Relaxed structures: KCrS2

The amount of Sr in KCrS2 was varied, by putting it in place of one K atom in cells of 28 and 16 atoms. In each cell the atoms and the lattice relaxed.

Sr substituting for K in KCrS2 (R-3m), 14.3% Sr, spin-polarized, relaxed in r2SCAN (VASP):
{"group": "R-3", "cell": {"a": 9.771, "c": 20.804}, "sites": [["Cr", "3a", 0, 0, 0], ["Cr", "18f", 0.049, 0.238, 0.6661], ["K", "18f", 0.041, 0.2291, 0.1664], ["S", "6c", 0, 0, 0.275], ["S", "18f", 0.0473, 0.2392, 0.9409], ["S", "18f", 0.0494, 0.2364, 0.3966], ["Sr", "3b", 0, 0, 0.5]]}

Sr substituting for K in KCrS2 (R-3m), 14.3% Sr, spin-polarized, relaxed in PBEsol (Quantum ESPRESSO):
{"group": "R-3", "cell": {"a": 9.578, "c": 20.381}, "sites": [["Cr", "3b", 0, 0, 0.5], ["Cr", "18f", 0.0479, 0.81, 0.1662], ["K", "18f", 0.0426, 0.8124, 0.6666], ["S", "6c", 0, 0, 0.2246], ["S", "18f", 0.0471, 0.8108, 0.8952], ["S", "18f", 0.048, 0.8085, 0.4412], ["Sr", "3a", 0, 0, 0]]}

Sr substituting for K in KCrS2 (R-3m), 25% Sr, spin-polarized, relaxed in r2SCAN (VASP):
{"group": "R-3m", "cell": {"a": 7.465, "c": 20.476}, "sites": [["Cr", "3b", 0, 0, 0.5], ["Cr", "9d", 0, 0.5, 0.5], ["K", "9e", 0, 0.5, 0], ["S", "6c", 0, 0, 0.2267], ["S", "18h", 0.0094, 0.5047, 0.771], ["Sr", "3a", 0, 0, 0]]}

Sr substituting for K in KCrS2 (R-3m), 25% Sr, spin-polarized, relaxed in PBEsol (Quantum ESPRESSO):
{"group": "R-3m", "cell": {"a": 7.305, "c": 20.072}, "sites": [["Cr", "3b", 0, 0, 0.5], ["Cr", "9d", 0, 0.5, 0.5], ["K", "9e", 0, 0.5, 0], ["S", "6c", 0, 0, 0.2262], ["S", "18h", 0.006, 0.503, 0.7721], ["Sr", "3a", 0, 0, 0]]}
